Trigonal BaAl2NbO6 from first principles

This crystal was modelled from BaAl2HfO6 (R32; itself made from LaAlO3 by substitution) by replacing Hf by Nb.

Method
The geometry is from PBEsol (VASP, 520 eV cutoff) under symmetry constraints. Values from the machine-learned potential MACE-MPA-0 follow a separate relaxation.

Computing times, on virtual CPUs of a shared server
Method | k-points | One run
PBEsol (VASP) | 8×8×8 | 4.5 min on 1 CPU
MACE-MPA-0 | n/a | under 1 s on 1 CPU
One run is the wall time to compute the 10-atom cell from scratch, at fixed geometry with those k-points, plus any analysis of its bands, orbitals and charges, which differs between methods.

A machine-learned potential finds that this structure, once disturbed, distorts and gains at least 168 meV per atom. The density of states is a broadened average over interpolated bands, and can be 20% or more from the value at the Fermi level itself.

Structure
Trigonal, R32 (No. 155, hexagonal axes), with a = 5.326 Å, c = 13.212 Å
O 9d (0, 0.4676, 0), 9e (0, 0.6220, 1/2)
Al 6c (0, 0, 0.2567)
Ba 3a (0, 0, 0)
Nb 3b (0, 0, 1/2)

Properties
Property | PBEsol | MACE-MPA-0
Formation energy (eV/atom) | −2.612 | −2.648
Volume per atom (Å³) | 10.82 | 11.33
Density of states at E_F (states/eV per atom) | 0.52 | n/a

It has no band gap in PBEsol, and the states at the Fermi level are mainly Nb d.

Stability
At 0 K, MACE-MPA-0 finds it unstable, with imaginary vibration at the zone centre (down to 287i cm⁻¹).